Sn4PbZnSe6 (C2/m)

This crystal was derived from Sn5HgSe6 (C2/m) by replacing 20% of the Sn by Pb in an ordered pattern, then replacing Hg by Zn.

VASP relaxed the cell in r2SCAN, with PBE PAW potentials (Zn, Se, Sn_d, Pb_d), a 450 eV cutoff, Gaussian smearing of 0.1 eV. That geometry also served for the hybrid HSE06 (VASP). A copy was also relaxed with PBEsol (VASP).

Computing times, on virtual CPUs of a shared Intel Xeon server
Method | k-points | One run
r2SCAN (VASP) | 6×6×5 | 4.4 min on 16 CPUs
PBEsol (VASP) | 6×6×5 | 4.8 min on 4 CPUs
HSE06 (VASP) | 3×3×3 | 15 min on 16 CPUs
One run is the wall time to compute the 12-atom cell from scratch, at fixed geometry with those k-points, plus any analysis of its bands, orbitals and charges, which differs between methods.

A machine-learned potential finds that this structure, once disturbed, distorts and gains at least 19 meV per atom. Spin-orbit coupling is left out of the properties listed below, though the crystal holds Pb. Optical values are for the mean permittivity over polarisations, from direct transitions, broadened by 0.1 eV or more, and lack excitons, local fields and phonons. They have a k-mesh of their own (8×8×8), which can leave them a few per cent off. For HSE06 they come from the transitions of r2SCAN, all moved by the difference between the direct gaps, which can jump by a few tenths of an eV where that gap changes its k-point or its bands. The onset of absorption is not the band gap. In tests on known crystals, it was typically 23% too low in PBEsol and 8% too low in r2SCAN, but 9% too high with the hybrid HSE06.

The crystal is monoclinic (C2/m). Its primitive cell in fractional coordinates:
a, b, c = 7.2, 7.2, 7.411 Å; α, β, γ = 99.51°, 99.51°, 118.29°
Se 0.2275 0.2275 0.7389
Se 0.7725 0.7725 0.2611
Se 0.934 0.6297 0.7822
Se 0.066 0.3703 0.2178
Se 0.3703 0.066 0.2178
Se 0.6297 0.934 0.7822
Pb 0.5 0.5 0.5
Sn 0.673 0.327 0
Sn 0.327 0.673 0
Sn 0.8401 0.1599 0.5
Sn 0.1599 0.8401 0.5
Zn 0 0 0

Property | Method and value
Band gap (eV) | r2SCAN gives 0.30, HSE06 gives 0.55, PBEsol gives 0.00
Formation energy (eV/atom) | r2SCAN gives −0.453, PBEsol gives −0.429
Volume per atom (Å³) | r2SCAN gives 26.69, PBEsol gives 25.46
Onset of strong absorption (10 per μm), in eV | r2SCAN gives 1.29, HSE06 gives 1.39

In r2SCAN the gap is indirect; the valence edge is mainly Se p and Sn s; the conduction edge is mainly Sn p and Zn s.

At 0 K, the machine-learned potential MACE-MPA-0 finds it unstable, with imaginary vibration at the zone centre (down to 72i cm⁻¹).